Crystal record: Al2B4N5P (P3m1)

The starting structure is that of BN (P6_3/mmc), with 1/6 of the N replaced by P and 1/3 of the B replaced by Al in one ordered arrangement.

Structure relaxed by PBE+D3(BJ) in the program VASP.

Computing times, on virtual CPUs of a shared server
Method | k-points | One run
PBE+D3(BJ) (VASP) | 13×13×2 | 3 min on 1 CPU
One run is the wall time to compute the 12-atom cell from scratch, at fixed geometry with those k-points, plus any analysis of its bands, orbitals and charges, which differs between methods.

A machine-learned potential finds that this structure, once disturbed, distorts and gains at least 298 meV per atom. The density of states is a broadened average over interpolated bands, and can be 20% or more from the value at the Fermi level itself. The formation energy's elemental references include orthorhombic P.

The crystal is trigonal (P3m1). Its primitive cell in POSCAR format:
Al2B4N5P
1.0
2.65 0 0
-1.325 2.295 0
0 0 18.3772
B N Al P
4 5 2 1
Direct
0 0 0.0907
0 0 0.563
0 0 0.9989
0 0 0.7457
0.6667 0.3333 0.1257
0.3333 0.6667 0.2667
0.6667 0.3333 0.4061
0.3333 0.6667 0.5646
0.6667 0.3333 0.7462
0 0 0.2122
0 0 0.3484
0.3333 0.6667 0.9316

Formation energy (eV/atom): PBE+D3(BJ) gives −0.400
Volume per atom (Å³): PBE+D3(BJ) gives 9.31
Density of states within 0.4 eV of E_F (states/eV per atom): PBE+D3(BJ) gives 0.17

It has no band gap in PBE+D3(BJ), and the states at the Fermi level are mainly N p.